Ca2Au3P (R-3m)

Ca2Au3P was derived from Ca2Rh3P (R-3m) by replacing Rh by Au.

PBEsol: plane-wave DFT (VASP), gave the structure
HSE06: hybrid DFT (VASP), at the PBEsol geometry
PET-OMat-S: machine-learned potential, relaxed for itself

Computing times, on virtual CPUs of a shared Intel Xeon server
Method | k-points | One run
PBEsol (VASP) | 9×9×9 | not given
r2SCAN (Quantum ESPRESSO) | 9×9×9 | 4.2 min on 12 CPUs
MS0 (VASP) | 9×9×9 | not given
HSE06 (VASP) | 8×8×8 | not given
PET-OMat-S | n/a | under 1 s on 1 CPU
One run is the wall time to compute the 6-atom cell from scratch, at fixed geometry with those k-points, plus any analysis of its bands, orbitals and charges, which differs between methods. HSE06 (VASP) takes its exact exchange from every second k-point along each axis.

A machine-learned potential finds that this structure, once disturbed, distorts and gains at least 16 meV per atom. The formation energy's elemental references include orthorhombic P. HSE06 tends to make a metal's bands too wide and its moments too large, so a GGA is often nearer to measurement. The density of states is a broadened average over interpolated bands, and can be 20% or more from the value at the Fermi level itself.

data_Ca2Au3P
_symmetry_space_group_name_H-M 'R-3m'
_symmetry_Int_Tables_number 166
_cell_length_a 5.531
_cell_length_b 5.531
_cell_length_c 13.397
_cell_angle_alpha 90
_cell_angle_beta 90
_cell_angle_gamma 120
loop_
_atom_site_label
_atom_site_fract_x
_atom_site_fract_y
_atom_site_fract_z
P1 0 0 0
Ca1 0 0 0.3737
Au1 0 0.5 0.5

Property | Method and value
Formation energy (eV/atom) | PBEsol gives −0.587, PET-OMat-S gives −0.558
Volume per atom (Å³) | PBEsol gives 19.72, PET-OMat-S gives 20.71
Bulk modulus (GPa) | PET-OMat-S gives 81
Density of states at E_F (states/eV per atom) | PBEsol gives 0.44, HSE06 gives 0.36

It has no band gap in PBEsol. It has none in HSE06 either.

At 0 K, PET-OMat-S finds it unstable, with imaginary vibration in a supercell of 48 atoms (down to 126i cm⁻¹).